Relaxed structures: Ta3CN2

In Ta3CN2, every N atom was replaced by B, P or S. Each began in the structure of Ta3CN2, and the atoms and the lattice relaxed within its symmetry.

Ta3CB2 (Amm2), relaxed in PBEsol (VASP):
{"group": "Amm2", "cell": {"a": 6.556, "b": 7.705, "c": 5.627}, "sites": [["B", "2a", 0, 0, 0.3979], ["B", "2b", 0.5, 0, 0.3858], ["B", "4d", 0, 0.1982, 0.2751], ["C", "4e", 0.5, 0.191, 0.271], ["Ta", "2a", 0, 0, 0.934], ["Ta", "2b", 0.5, 0, 0.965], ["Ta", "8f", 0.2547, 0.182, 0.5563]]}

Ta3CP2 (Amm2), unstable to distortion according to a learned potential, relaxed in PBEsol (VASP):
{"group": "Amm2", "cell": {"a": 6.464, "b": 9.971, "c": 5.769}, "sites": [["C", "4e", 0.5, 0.1988, 0.1982], ["P", "2a", 0, 0, 0.5784], ["P", "2b", 0.5, 0, 0.6464], ["P", "4d", 0, 0.2019, 0.1926], ["Ta", "2a", 0, 0, 0.9874], ["Ta", "2b", 0.5, 0, 0.0612], ["Ta", "8f", 0.2786, 0.1797, 0.4862]]}

Ta3CS2 (Amm2), unstable to distortion according to a learned potential, relaxed in PBEsol (VASP):
{"group": "Amm2", "cell": {"a": 6.327, "b": 9.733, "c": 5.936}, "sites": [["C", "4e", 0.5, 0.2019, 0.1985], ["S", "2a", 0, 0, 0.5987], ["S", "2b", 0.5, 0, 0.6493], ["S", "4d", 0, 0.202, 0.1943], ["Ta", "2a", 0, 0, 0.0003], ["Ta", "2b", 0.5, 0, 0.0578], ["Ta", "8f", 0.2816, 0.1862, 0.477]]}

Ta3CB2 (Amm2), held on the lattice of Ta3CN2, relaxed in r2SCAN (VASP):
{"group": "Amm2", "cell": {"a": 5.859, "b": 9.057, "c": 5.281}, "sites": [["B", "2a", 0, 0, 0.4093], ["B", "2b", 0.5, 0, 0.3974], ["B", "4d", 0, 0.1627, 0.2531], ["C", "4e", 0.5, 0.1569, 0.2523], ["Ta", "2a", 0, 0, 0.9453], ["Ta", "2b", 0.5, 0, 0.9564], ["Ta", "8f", 0.2549, 0.185, 0.5702]]}

Ta3CB2 (Amm2), held on the lattice of Ta3CN2, relaxed in PBEsol (VASP):
{"group": "Amm2", "cell": {"a": 5.828, "b": 9.004, "c": 5.254}, "sites": [["B", "2a", 0, 0, 0.4099], ["B", "2b", 0.5, 0, 0.397], ["B", "4d", 0, 0.1632, 0.2532], ["C", "4e", 0.5, 0.1578, 0.2526], ["Ta", "2a", 0, 0, 0.9439], ["Ta", "2b", 0.5, 0, 0.9558], ["Ta", "8f", 0.2554, 0.1848, 0.5704]]}
